Crystal record: Be4Sn4P6BiSb (P1)

Be4Sn4P6BiSb was built from Be2Sn2P3As (C2) by replacing As by Sb, then replacing 50% of the Sb by Bi in an ordered pattern.

Method
Structure relaxed by HSE06 in our DFT code. Relaxed separately: r2SCAN (our DFT code) and the machine-learned potential PET-OMat-S.

Computing times, on virtual CPUs of a shared AMD EPYC server
Method | k-points | One run
HSE06 (our DFT code) | 4×4×4 | 2.4 min on 4 CPUs
HSE06 (VASP) | 3×3×3 | not given
r2SCAN (our DFT code) | 4×4×4 | 2.4 min on 1 CPU
LAK (VASP) | 4×4×4 | not given
MGGAC (VASP) | 4×4×4 | not given
HSE03 (our DFT code) | 2×2×2 | 67 s on 1 CPU
PET-OMat-S | n/a | under 1 s on 1 CPU
One run is the wall time to compute the 16-atom cell from scratch, at fixed geometry with those k-points, plus any analysis of its bands, orbitals and charges, which differs between methods. Semilocal runs correct the energies, forces and stresses of HSE06 (VASP) for a coarse k-mesh, and a single run's time leaves them out.

Spin-orbit coupling is left out of the properties listed below, though the crystal holds Bi and Sb. The formation energy's elemental references include orthorhombic P.

Structure
The crystal is triclinic (P1). Its primitive cell in POSCAR format:
Be4Sn4P6BiSb
1.0
-6.2164 -2.792 0.0021
-3.7662 2.7922 -5.0081
2.4504 -5.5844 -5.0103
Be P Bi Sb Sn
4 6 1 1 4
Direct
0.0074 0.725 0.868
0.5098 0.2133 0.3663
0.0018 0.2668 0.1402
0.5048 0.7712 0.6494
0.3438 0.6568 0.8449
0.8446 0.1546 0.3436
0.3483 0.1513 0.1428
0.8491 0.6528 0.6448
0.8936 0.6059 0.0968
0.3933 0.1057 0.5998
0.4075 0.5928 0.4075
0.901 0.0988 0.901
0.4764 0.2681 0.869
0.9756 0.7657 0.3673
0.4974 0.7603 0.1041
0.996 0.2605 0.6049

Stability
At 0 K, PBEsol in our DFT code finds no imaginary vibration at the zone centre.

Properties
Method | Band gap (eV) | Formation energy (eV/atom) | Volume per atom (Å³) | Bulk modulus (GPa)
HSE06 | 0.82 | −0.162 | 21.74 | n/a
r2SCAN | 0.45 | −0.161 | 21.95 | n/a
PET-OMat-S | n/a | −0.120 | 22.25 | 61

In HSE06 the gap is indirect. PBEsol in our DFT code disagrees on the band gap, giving 0.09 eV. Local-orbital LDA in the program GPAW disagrees on the band gap, giving 0.21 eV.